Crystal record: CuNbO3 (Cmcm)

This crystal was derived from AgNbO3 (Cmcm) by replacing Ag by Cu.

How was it computed?
Structure relaxed by PBEsol in the program VASP. Relaxed separately: the machine-learned potential MACE-MPA-0.

Computing times, on virtual CPUs of a shared server
Method | k-points | One run
PBEsol (VASP) | 4×4×3 | 3.3 min on 2 CPUs
MACE-MPA-0 | n/a | 1 s on 1 CPU
One run is the wall time to compute the 20-atom cell from scratch, at fixed geometry with those k-points, plus any analysis of its bands, orbitals and charges, which differs between methods.

A machine-learned potential finds that this structure, once disturbed, distorts and gains at least 64 meV per atom.

What does the calculation predict?
Property | PBEsol | MACE-MPA-0
Band gap (eV) | 0.18 | n/a
Formation energy (eV/atom) | −1.928 | −1.881
Volume per atom (Å³) | 10.83 | 11.58

The PBEsol gap is so narrow that the bands may be crossed or inverted.

What is known of its stability?
At 0 K, MACE-MPA-0 finds it unstable, with imaginary vibration at the zone centre (down to 169i cm⁻¹).

Where are the atoms?
data_CuNbO3
_symmetry_space_group_name_H-M 'Cmcm'
_symmetry_Int_Tables_number 63
_cell_length_a 7.437
_cell_length_b 7.616
_cell_length_c 7.648
_cell_angle_alpha 90
_cell_angle_beta 90
_cell_angle_gamma 90
loop_
_atom_site_label
_atom_site_fract_x
_atom_site_fract_y
_atom_site_fract_z
O1 0.3257 0 0
O2 0 0.1812 0.5667
O3 0.1815 0.2184 0.25
Nb1 0.25 0.25 0
Cu1 0 0.0064 0.25
Cu2 0 0.4518 0.25

Nb has 6 O at 1.99 to 2.00 Å.